Relaxed structures: NiPt

Films of NiPt with (110) faces were cut to different thicknesses. Each has the bulk's composition, and bare surfaces. Indices refer to the conventional cell of the ordered crystal (P4/mmm). On the cubic axes of the simpler crystal in which Ni and Pt aren't told apart, (110) is of the type {100}. The in-plane lattice was held at the bulk's, and all atoms relaxed.

The (110) surface of NiPt (P4/mmm), 3.8 Å film, spin-polarized, relaxed in PBE (VASP):
4
Lattice="3.6222 0 0 0 3.8464 0 0 0 14.9211" pbc="T T F"
Pt 1.811 0 6.521
Ni 0 1.923 6.607
Ni 0 0 8.314
Pt 1.811 1.923 8.4

The (110) surface of NiPt (P4/mmm), 7.7 Å film, spin-polarized, relaxed in PBE (VASP):
8
Lattice="3.6222 0 0 0 3.8464 0 0 0 18.7632" pbc="T T F"
Pt 1.811 0 6.532
Ni 0 1.923 6.596
Ni 0 0 8.405
Pt 1.811 1.923 8.432
Pt 1.811 0 10.331
Ni 0 1.923 10.358
Ni 0 0 12.167
Pt 1.811 1.923 12.231

The (110) surface of NiPt (P4/mmm), 11.5 Å film, spin-polarized, relaxed in PBE (VASP):
12
Lattice="3.6222 0 0 0 3.8464 0 0 0 22.6053" pbc="T T F"
Pt 1.811 0 6.523
Ni 0 1.923 6.593
Ni 0 0 8.395
Pt 1.811 1.923 8.425
Pt 1.811 0 10.337
Ni 0 1.923 10.343
Ni 0 0 12.262
Pt 1.811 1.923 12.268
Pt 1.811 0 14.18
Ni 0 1.923 14.21
Ni 0 0 16.012
Pt 1.811 1.923 16.083

The (110) surface of NiPt (P4/mmm), 15.4 Å film, spin-polarized, relaxed in PBE (VASP):
16
Lattice="3.6222 0 0 0 3.8464 0 0 0 26.4474" pbc="T T F"
Pt 1.811 0 6.52
Ni 0 1.923 6.594
Ni 0 0 8.396
Pt 1.811 1.923 8.425
Pt 1.811 0 10.335
Ni 0 1.923 10.345
Ni 0 0 12.263
Pt 1.811 1.923 12.26
Pt 1.811 0 14.187
Ni 0 1.923 14.184
Ni 0 0 16.103
Pt 1.811 1.923 16.112
Pt 1.811 0 18.023
Ni 0 1.923 18.051
Ni 0 0 19.854
Pt 1.811 1.923 19.927
